Relaxed structures from a DFT study of vanadium (V, which isn't a vacancy) on Hf's site in HfO2 (P21/c)

They can include metastable forms and reference structures, such as a clean host or a free molecule. Learned potentials proposed many of the starting structures, and made any amorphous part.

A periodic cell (Hf23O48V, charge -3, net moment 4 μB), relaxed in DD-RSH-CAM:
72
Lattice="5.9776 -5.1817 -5.2301 5.9776 5.1817 -5.2301 3.3847 0 10.4407" pbc="T T T"
O 8.451 0.861 -7.031
Hf 10.209 -0.199 -6.788
Hf 7.3 -2.846 -6.287
Hf 7.279 2.405 -6.309
O 9.017 -1.711 -6.043
O 10.869 1.235 -5.345
O 6.174 3.913 -5.176
O 11.324 -1.264 -5.115
O 6.217 -1.235 -5.103
O 8.026 -3.433 -4.45
O 8.042 1.73 -4.429
Hf 9.702 -2.396 -4.17
Hf 9.78 2.813 -4.142
Hf 6.867 0.219 -3.71
Hf 11.979 0.207 -3.707
O 8.59 -0.853 -3.415
O 5.239 -3.823 -2.689
O 5.313 1.316 -2.745
O 10.409 1.333 -2.742
O 5.81 -1.332 -2.505
O 10.883 -1.325 -2.499
O 5.736 3.787 -2.47
O 2.519 0.859 -1.833
O 7.611 0.872 -1.815
O 12.702 0.855 -1.829
O 7.652 -4.3 -1.722
Hf 4.224 -0.234 -1.546
Hf 9.335 -0.212 -1.525
Hf 14.457 -0.191 -1.532
Hf 6.448 -2.835 -1.11
Hf 6.431 2.376 -1.083
O 3.055 -1.738 -0.814
O 8.162 -1.718 -0.805
O 8.158 3.441 -0.807
O 4.872 1.245 -0.135
O 9.971 1.259 -0.122
O 5.354 -1.255 0.098
O 10.463 -1.251 0.109
O 7.161 -3.433 0.824
O 7.177 1.724 0.802
O 12.278 1.735 0.794
Hf 8.907 -2.379 1.083
Hf 8.902 2.813 1.077
Hf 6.007 0.212 1.528
Hf 11.093 0.229 1.532
V 0.957 0.125 1.7
O 2.716 -0.912 1.838
O 12.825 -0.856 1.784
O 7.746 -0.845 1.793
O 7.725 4.326 1.795
O 9.59 -3.876 2.438
O 4.445 1.345 2.479
O 9.52 1.348 2.509
O 10.037 -1.353 2.722
O 5.002 -1.342 2.714
O 10.039 3.857 2.701
O 6.747 0.877 3.405
Hf 3.357 -0.228 3.672
Hf 8.47 -0.226 3.69
Hf 5.581 -2.802 4.139
Hf 5.577 2.383 4.125
O 7.262 -1.682 4.424
O 7.271 3.484 4.407
O 8.994 -3.799 4.946
O 4.037 1.265 5.093
O 9.122 1.261 5.105
O 4.486 -1.253 5.328
O 6.337 1.73 6.007
Hf 8.07 -2.434 6.289
Hf 8.059 2.852 6.287
Hf 5.17 0.213 6.713
O 6.881 -0.883 7.023

A periodic cell (Hf23O48V, charge +1), relaxed in HSE06:
72
Lattice="5.9776 -5.1817 -5.2301 5.9776 5.1817 -5.2301 3.3847 0 10.4407" pbc="T T T"
O 8.525 0.918 -7.082
Hf 10.198 -0.277 -6.757
Hf 7.356 2.352 -6.346
O 8.972 -1.731 -5.941
O 10.835 1.281 -5.407
O 11.306 -1.259 -5.072
O 6.212 -1.193 -5.133
O 6.241 4.273 -4.852
O 7.902 -3.7 -4.389
O 8.071 1.702 -4.441
Hf 9.788 2.769 -4.178
Hf 9.814 -2.365 -4.119
Hf 4.691 2.852 -4.083
Hf 6.875 0.214 -3.714
Hf 12.007 0.218 -3.718
O 8.55 -0.964 -3.391
O 5.474 -3.985 -2.873
O 10.414 1.307 -2.775
O 5.318 1.271 -2.749
O 5.767 -1.391 -2.519
O 10.91 -1.351 -2.503
O 5.723 3.752 -2.402
O 7.61 -4.371 -1.875
O 12.724 0.922 -1.869
O 2.515 0.911 -1.816
O 7.639 0.868 -1.835
Hf 4.213 -0.221 -1.545
Hf 9.341 -0.227 -1.539
Hf 14.45 -0.131 -1.516
Hf 6.44 -2.826 -1.148
Hf 6.456 2.335 -1.085
O 8.149 -1.734 -0.825
O 8.144 3.476 -0.781
O 3.019 -1.675 -0.744
O 4.858 1.255 -0.116
O 9.99 1.261 -0.142
O 5.367 -1.274 0.098
O 10.46 -1.256 0.098
O 7.208 -3.517 0.718
O 12.324 1.678 0.75
O 7.19 1.694 0.799
Hf 8.883 -2.372 1.051
Hf 8.885 2.816 1.11
Hf 5.993 0.211 1.508
Hf 11.12 0.219 1.49
V 1.097 0.219 1.605
O 2.453 -0.868 1.838
O 7.684 -0.912 1.829
O 7.716 4.299 1.843
O 12.777 -0.934 1.866
O 9.588 -3.849 2.399
O 4.403 1.307 2.473
O 9.573 1.325 2.469
O 4.829 -1.339 2.704
O 10.006 -1.319 2.7
O 10.018 3.86 2.809
O 6.758 0.921 3.371
Hf 8.448 -0.187 3.694
Hf 3.376 -0.216 3.752
Hf 10.634 -2.781 4.028
Hf 5.569 -2.801 4.136
Hf 5.629 2.399 4.155
O 7.209 -1.612 4.457
O 7.357 3.527 4.484
O 8.998 -3.682 4.865
O 4.052 1.264 5.07
O 9.15 1.36 5.081
O 4.47 -1.258 5.369
O 6.368 1.714 6.013
Hf 8.067 -2.408 6.26
Hf 5.186 0.219 6.739
O 6.834 -0.93 7.069

A periodic cell (Hf23O48V, charge +1), relaxed in DD-RSH-CAM:
72
Lattice="5.9776 -5.1817 -5.2301 5.9776 5.1817 -5.2301 3.3847 0 10.4407" pbc="T T T"
O 8.532 0.925 -7.093
Hf 10.191 -0.277 -6.753
Hf 7.363 2.355 -6.348
O 8.965 -1.725 -5.927
O 10.844 1.283 -5.411
O 11.295 -1.26 -5.064
O 6.202 -1.192 -5.13
O 6.231 4.275 -4.843
O 8.077 1.693 -4.454
O 7.906 -3.714 -4.401
Hf 9.783 2.765 -4.181
Hf 9.809 -2.368 -4.116
Hf 4.688 2.852 -4.082
Hf 6.88 0.211 -3.715
Hf 12.013 0.214 -3.715
O 8.545 -0.973 -3.377
O 5.489 -3.987 -2.879
O 5.33 1.265 -2.752
O 10.426 1.306 -2.78
O 5.755 -1.394 -2.518
O 10.9 -1.35 -2.497
O 5.706 3.747 -2.395
O 7.617 -4.358 -1.899
O 12.733 0.93 -1.88
O 2.522 0.92 -1.829
O 7.646 0.878 -1.847
Hf 4.209 -0.22 -1.547
Hf 9.338 -0.225 -1.538
Hf 14.449 -0.13 -1.51
Hf 6.444 -2.821 -1.147
Hf 6.462 2.335 -1.084
O 8.141 -1.725 -0.811
O 8.136 3.488 -0.769
O 3.015 -1.666 -0.734
O 4.869 1.258 -0.119
O 10.002 1.262 -0.145
O 5.357 -1.276 0.102
O 10.45 -1.258 0.101
O 7.215 -3.528 0.704
O 12.331 1.67 0.738
O 7.197 1.685 0.787
Hf 8.879 -2.376 1.052
Hf 8.882 2.814 1.11
Hf 5.999 0.208 1.509
Hf 11.124 0.217 1.49
V 1.101 0.224 1.603
O 2.437 -0.87 1.846
O 7.678 -0.921 1.842
O 12.77 -0.941 1.878
O 7.711 4.289 1.859
O 9.598 -3.848 2.396
O 4.415 1.304 2.469
O 9.582 1.325 2.465
O 4.817 -1.339 2.706
O 9.997 -1.318 2.704
O 10.011 3.862 2.813
O 6.763 0.927 3.361
Hf 8.444 -0.184 3.694
Hf 3.373 -0.214 3.752
Hf 10.636 -2.779 4.029
Hf 5.575 -2.799 4.135
Hf 5.633 2.402 4.156
O 7.203 -1.604 4.468
O 7.35 3.534 4.497
O 9.005 -3.678 4.861
O 4.061 1.264 5.065
O 9.161 1.364 5.078
O 4.459 -1.258 5.369
O 6.375 1.707 6.002
Hf 8.062 -2.409 6.256
Hf 5.189 0.218 6.739
O 6.828 -0.937 7.08
